Crystal record: NaAuCl2 (Amm2)

NaAuCl2 was built from NaAgCl2 (Amm2; itself made from AgCl by substitution) by replacing Ag by Au.

The geometry is from PBEsol (GPAW, 550 eV cutoff) under symmetry constraints. Values from the machine-learned potential PET-OMAD-S follow a separate relaxation.

Computing times, on virtual CPUs of a shared server
Method | k-points | One run
PBEsol (GPAW) | 9×10×10 | 3.3 min on 2 CPUs
PET-OMAD-S | n/a | under 1 s on 1 CPU
One run is the wall time to compute the 4-atom cell from scratch, at fixed geometry with those k-points, plus any analysis of its bands, orbitals and charges, which differs between methods.

A machine-learned potential finds that this structure, once disturbed, distorts and gains at least 140 meV per atom. The density of states is a broadened average over interpolated bands, and can be 20% or more from the value at the Fermi level itself.

The crystal is orthorhombic (Amm2). Its primitive cell in JSON:
{"lattice_angstrom": [[3.8682, 0.0, 0.0], [0.0, 1.8133, 6.1556], [0.0, -1.8133, 6.1556]], "species": ["Na", "Cl", "Cl", "Au"], "fractional": [[0.0, 0.4048, 0.4048], [0.0, 0.1051, 0.1051], [0.5, 0.8506, 0.8506], [0.5, 0.6395, 0.6395]]}

Property | PBEsol | PET-OMAD-S
Formation energy (eV/atom) | −0.811 | −0.771
Volume per atom (Å³) | 21.59 | 21.53
Density of states at E_F (states/eV per atom) | 0.09 | n/a

It has no band gap in PBEsol, and the states at the Fermi level are mainly Au d and Cl p.

At 0 K, PET-OMAD-S finds a vibration that is very soft or unstable.